Relaxed structures: Ge3SO6

In Ge3SO6 at 2 GPa, every Ge atom was replaced by Ca, Sr or Sn. Each began in the structure of Ge3SO6, and the atoms and the lattice relaxed at 2 GPa within its symmetry.

Ge3SO6 (Cmcm), at 2 GPa, relaxed in LDA (VASP):
{"group": "Cmcm", "cell": {"a": 9.652, "b": 10.273, "c": 5.379}, "sites": [["Ge", "4c", 0, 0.1093, 0.25], ["Ge", "8g", 0.2429, 0.0989, 0.75], ["O", "8e", 0.1405, 0, 0], ["O", "8f", 0, 0.2908, 0.5244], ["O", "8g", 0.1264, 0.452, 0.75], ["S", "4c", 0, 0.3692, 0.75]]}

Ca3SO6 (Cmcm), at 2 GPa, relaxed in LDA (VASP):
{"group": "Cmcm", "cell": {"a": 10.158, "b": 10.537, "c": 5.511}, "sites": [["Ca", "4c", 0, 0.0849, 0.25], ["Ca", "8g", 0.2375, 0.4042, 0.25], ["O", "8e", 0.147, 0, 0], ["O", "8f", 0, 0.2603, 0.5259], ["O", "8g", 0.1203, 0.4156, 0.75], ["S", "4c", 0, 0.3375, 0.75]]}

Sr3SO6 (Cmcm), at 2 GPa, relaxed in LDA (VASP):
{"group": "Cmcm", "cell": {"a": 10.414, "b": 10.984, "c": 5.777}, "sites": [["O", "8e", 0.1516, 0, 0], ["O", "8f", 0, 0.265, 0.5369], ["O", "8g", 0.1175, 0.415, 0.75], ["S", "4c", 0, 0.3404, 0.75], ["Sr", "4c", 0, 0.091, 0.25], ["Sr", "8g", 0.2316, 0.3942, 0.25]]}

Sn3SO6 (Cmcm), at 2 GPa, relaxed in LDA (VASP):
{"group": "Cmcm", "cell": {"a": 9.848, "b": 11.068, "c": 5.555}, "sites": [["O", "8e", 0.1379, 0, 0], ["O", "8f", 0, 0.3074, 0.5308], ["O", "8g", 0.1242, 0.4569, 0.75], ["S", "4c", 0, 0.3804, 0.75], ["Sn", "4c", 0, 0.1091, 0.25], ["Sn", "8g", 0.248, 0.1124, 0.75]]}
